Relaxed structures: Ag2InSn

In Ag2InSn, every Sn atom was replaced by Ga, Ge or Au. Each began in the structure of Ag2InSn, and the atoms and the lattice relaxed within its symmetry.

Ag2InSn (P4/mmm), relaxed in r2SCAN (our DFT code):
{"group": "P4/mmm", "cell": {"a": 4.397, "c": 4.358}, "sites": [["Ag", "2e", 0, 0.5, 0.5], ["In", "1a", 0, 0, 0], ["Sn", "1c", 0.5, 0.5, 0]]}

Ag2InSn (P4/mmm), relaxed in PBE (VASP):
{"group": "P4/mmm", "cell": {"a": 4.485, "c": 4.334}, "sites": [["Ag", "2e", 0, 0.5, 0.5], ["In", "1a", 0, 0, 0], ["Sn", "1c", 0.5, 0.5, 0]]}

Ag2InSn (P4/mmm), relaxed in r2SCAN+rVV10+SOC (our DFT code):
{"group": "P4/mmm", "cell": {"a": 4.365, "c": 4.324}, "sites": [["Ag", "2e", 0, 0.5, 0.5], ["In", "1a", 0, 0, 0], ["Sn", "1c", 0.5, 0.5, 0]]}

Ag2InSn (P4/mmm), relaxed in LDA (SIESTA):
{"group": "P4/mmm", "cell": {"a": 4.33, "c": 4.2}, "sites": [["Ag", "2e", 0, 0.5, 0.5], ["In", "1a", 0, 0, 0], ["Sn", "1c", 0.5, 0.5, 0]]}

Ag2InGa (P4/mmm), relaxed in PBEsol (our DFT code):
{"group": "P4/mmm", "cell": {"a": 4.167, "c": 4.205}, "sites": [["Ag", "2e", 0, 0.5, 0.5], ["Ga", "1c", 0.5, 0.5, 0], ["In", "1a", 0, 0, 0]]}

Ag2InGa (P4/mmm), relaxed in r2SCAN+rVV10+SOC (our DFT code):
{"group": "P4/mmm", "cell": {"a": 4.156, "c": 4.26}, "sites": [["Ag", "2e", 0, 0.5, 0.5], ["Ga", "1c", 0.5, 0.5, 0], ["In", "1a", 0, 0, 0]]}

Ag2InGa (P4/mmm), relaxed in LDA (SIESTA):
{"group": "P4/mmm", "cell": {"a": 4.115, "c": 4.158}, "sites": [["Ag", "2e", 0, 0.5, 0.5], ["Ga", "1c", 0.5, 0.5, 0], ["In", "1a", 0, 0, 0]]}

Ag2InGe (P4/mmm), relaxed in PBEsol (our DFT code):
{"group": "P4/mmm", "cell": {"a": 4.213, "c": 4.192}, "sites": [["Ag", "2e", 0, 0.5, 0.5], ["Ge", "1c", 0.5, 0.5, 0], ["In", "1a", 0, 0, 0]]}

Ag2InGe (P4/mmm), relaxed in r2SCAN+rVV10+SOC (our DFT code):
{"group": "P4/mmm", "cell": {"a": 4.176, "c": 4.307}, "sites": [["Ag", "2e", 0, 0.5, 0.5], ["Ge", "1c", 0.5, 0.5, 0], ["In", "1a", 0, 0, 0]]}

Ag2InGe (P4/mmm), relaxed in LDA (SIESTA):
{"group": "P4/mmm", "cell": {"a": 4.162, "c": 4.162}, "sites": [["Ag", "2e", 0, 0.5, 0.5], ["Ge", "1c", 0.5, 0.5, 0], ["In", "1a", 0, 0, 0]]}

Ag2InAu (P4/mmm), relaxed in PBE (VASP):
{"group": "P4/mmm", "cell": {"a": 4.14, "c": 4.434}, "sites": [["Ag", "2e", 0, 0.5, 0.5], ["Au", "1c", 0.5, 0.5, 0], ["In", "1a", 0, 0, 0]]}

Ag2InAu (P4/mmm), relaxed in r2SCAN+rVV10+SOC (our DFT code):
{"group": "P4/mmm", "cell": {"a": 4.07, "c": 4.335}, "sites": [["Ag", "2e", 0, 0.5, 0.5], ["Au", "1c", 0.5, 0.5, 0], ["In", "1a", 0, 0, 0]]}

Ag2InAu (P4/mmm), relaxed in LDA (SIESTA):
{"group": "P4/mmm", "cell": {"a": 4.025, "c": 4.239}, "sites": [["Ag", "2e", 0, 0.5, 0.5], ["Au", "1c", 0.5, 0.5, 0], ["In", "1a", 0, 0, 0]]}

Ag2InGa (P4/mmm), held on the lattice of Ag2InSn, relaxed in r2SCAN (our DFT code):
{"group": "P4/mmm", "cell": {"a": 4.397, "c": 4.358}, "sites": [["Ag", "2e", 0, 0.5, 0.5], ["Ga", "1c", 0.5, 0.5, 0], ["In", "1a", 0, 0, 0]]}

Ag2InGa (P4/mmm), held on the lattice of Ag2InSn, relaxed in PBEsol (our DFT code):
{"group": "P4/mmm", "cell": {"a": 4.382, "c": 4.243}, "sites": [["Ag", "2e", 0, 0.5, 0.5], ["Ga", "1c", 0.5, 0.5, 0], ["In", "1a", 0, 0, 0]]}

Ag2InGa (P4/mmm), held on the lattice of Ag2InSn, relaxed in r2SCAN+rVV10+SOC (our DFT code):
{"group": "P4/mmm", "cell": {"a": 4.365, "c": 4.324}, "sites": [["Ag", "2e", 0, 0.5, 0.5], ["Ga", "1c", 0.5, 0.5, 0], ["In", "1a", 0, 0, 0]]}

Ag2InGa (P4/mmm), held on the lattice of Ag2InSn, relaxed in LDA (SIESTA):
{"group": "P4/mmm", "cell": {"a": 4.329, "c": 4.201}, "sites": [["Ag", "2e", 0, 0.5, 0.5], ["Ga", "1c", 0.5, 0.5, 0], ["In", "1a", 0, 0, 0]]}
